Relaxed structures: Sr2HfZrO6

Films of Sr2HfZrO6 with (100) faces were cut to different thicknesses. Each has the bulk's composition, and bare surfaces. The in-plane lattice was held at the bulk's, and all atoms relaxed.

The (100) surface of Sr2HfZrO6 (I4/m), 5.7 Å film, relaxed in PBEsol:
20
Lattice="8.2975 0 0 0 5.7254 0 0 0 18.0577" pbc="T T F"
O 4.149 1.344 6.703
O 0 4.37 6.674
Sr 2.086 0.001 7.243
Sr 6.212 0.001 7.243
O 0 0.989 8.13
Hf 4.149 2.673 8.085
Zr 0 3.054 8.06
O 4.149 4.712 8.132
O 2.08 2.86 8.218
O 6.218 2.86 8.218
O 2.069 0.002 9.84
O 6.228 0.002 9.84
O 4.149 1.873 9.928
O 0 3.876 9.925
Hf 0 0.19 9.973
Zr 4.149 5.534 9.997
Sr 2.063 2.862 10.815
Sr 6.234 2.862 10.815
O 0 1.519 11.355
O 4.149 4.218 11.384

The (100) surface of Sr2HfZrO6 (I4/m), 8.6 Å film, relaxed in PBEsol:
30
Lattice="8.2975 0 0 0 5.7254 0 0 0 20.9204" pbc="T T F"
O 0 4.67 6.644
O 4.149 1.081 6.658
Sr 2.083 0.007 7.546
Sr 6.215 0.007 7.546
Hf 4.149 2.69 7.717
O 2.084 2.883 7.691
O 6.213 2.883 7.691
Zr 0 3.055 7.686
O 4.149 4.664 8.642
O 0 1.072 8.66
O 4.149 1.818 9.458
O 0 3.927 9.453
Hf 0 0 10.46
O 2.07 0 10.46
Zr 4.149 0 10.46
O 6.227 0 10.46
Sr 2.058 2.863 10.46
Sr 6.239 2.863 10.46
O 0 1.799 11.468
O 4.149 3.907 11.462
O 4.149 1.062 12.278
O 0 4.653 12.26
Zr 0 2.67 13.234
O 2.084 2.843 13.229
O 6.213 2.843 13.229
Hf 4.149 3.035 13.203
Sr 2.083 5.718 13.374
Sr 6.215 5.718 13.374
O 0 1.056 14.277
O 4.149 4.644 14.263

The (100) surface of Sr2HfZrO6 (I4/m), 11.5 Å film, relaxed in PBEsol:
40
Lattice="8.2975 0 0 0 5.7254 0 0 0 23.783" pbc="T T F"
O 0 4.672 6.642
O 4.149 1.073 6.655
Sr 2.084 0.004 7.516
Sr 6.213 0.004 7.516
Hf 4.149 2.667 7.74
O 2.085 2.882 7.702
O 6.213 2.882 7.702
Zr 0 3.075 7.715
O 0 1.076 8.633
O 4.149 4.653 8.623
O 4.149 1.8 9.477
O 0 3.94 9.476
Hf 0 0.08 10.422
Zr 4.149 5.643 10.432
O 2.069 0 10.468
O 6.229 0 10.468
Sr 2.069 2.863 10.522
Sr 6.229 2.863 10.522
O 0 1.778 11.56
O 4.149 3.94 11.573
O 4.149 1.085 12.223
O 0 4.648 12.21
Sr 2.08 0 13.261
Sr 6.218 0 13.261
O 2.08 2.862 13.315
O 6.218 2.862 13.315
Hf 4.149 2.783 13.361
Zr 0 2.945 13.351
O 0 1.062 14.306
O 4.149 4.648 14.307
O 4.149 1.787 15.151
O 0 3.935 15.16
Hf 0 0.196 16.043
Zr 4.149 5.513 16.068
O 2.064 5.706 16.081
O 6.234 5.706 16.081
Sr 2.065 2.858 16.267
Sr 6.233 2.858 16.267
O 0 1.79 17.128
O 4.149 3.916 17.141
